Monoclinic InAlO3 from first principles

This crystal was derived from InGaO3 (C2/m; itself made from Ga2O3 by substitution) by replacing Ga by Al.

VASP relaxed the cell in PBEsol, with PBE PAW potentials (O, Al, In_d), a 520 eV cutoff, Gaussian smearing of 0.02 eV. That geometry also served for the hybrid HSE06@PBE (GPAW). A copy was also relaxed with the machine-learned potential SevenNet-l3i5.

Computing times, on virtual CPUs of a shared server
Method | k-points | One run
PBEsol (VASP) | 8×4×8 | not given
HSE06@PBE (GPAW) | 4×2×4 | 8.9 min on 2 CPUs
SevenNet-l3i5 | n/a | 1 s on 1 CPU
One run is the wall time to compute the 10-atom cell from scratch, at fixed geometry with those k-points, plus any analysis of its bands, orbitals and charges, which differs between methods.

A machine-learned potential finds that this structure, once disturbed, distorts and gains at least 24 meV per atom.

The crystal is monoclinic (C2/m). Its primitive cell in POSCAR format:
InAlO3
1.0
0 3.0554 0
-1.4136 0 6.4186
5.5993 -1.5277 -0.1719
O Al In
6 2 2
Direct
0.4973 0.781 0.9946
0.5027 0.219 0.0054
0.8365 0.475 0.673
0.1635 0.525 0.327
0.2083 0.1598 0.4166
0.7917 0.8402 0.5834
0.3378 0.6518 0.6757
0.6622 0.3482 0.3243
0.877 0.1691 0.754
0.123 0.8309 0.246

Al has 6 O at 1.78 to 2.11 Å; In has 6 O at 2.05 to 2.42 Å.

At 0 K, SevenNet-l3i5 finds it unstable against strain.

Band gap (eV): PBEsol gives 2.08, HSE06@PBE gives 3.81
Formation energy (eV/atom): PBEsol gives −2.285, SevenNet-l3i5 gives −2.173
Volume per atom (Å³): PBEsol gives 10.91, SevenNet-l3i5 gives 11.24
Harmonic-mean electron mass (m_e): PBEsol gives 0.253

In PBEsol the gap is direct; the valence edge is mainly O p; the conduction edge is mainly In s and O s.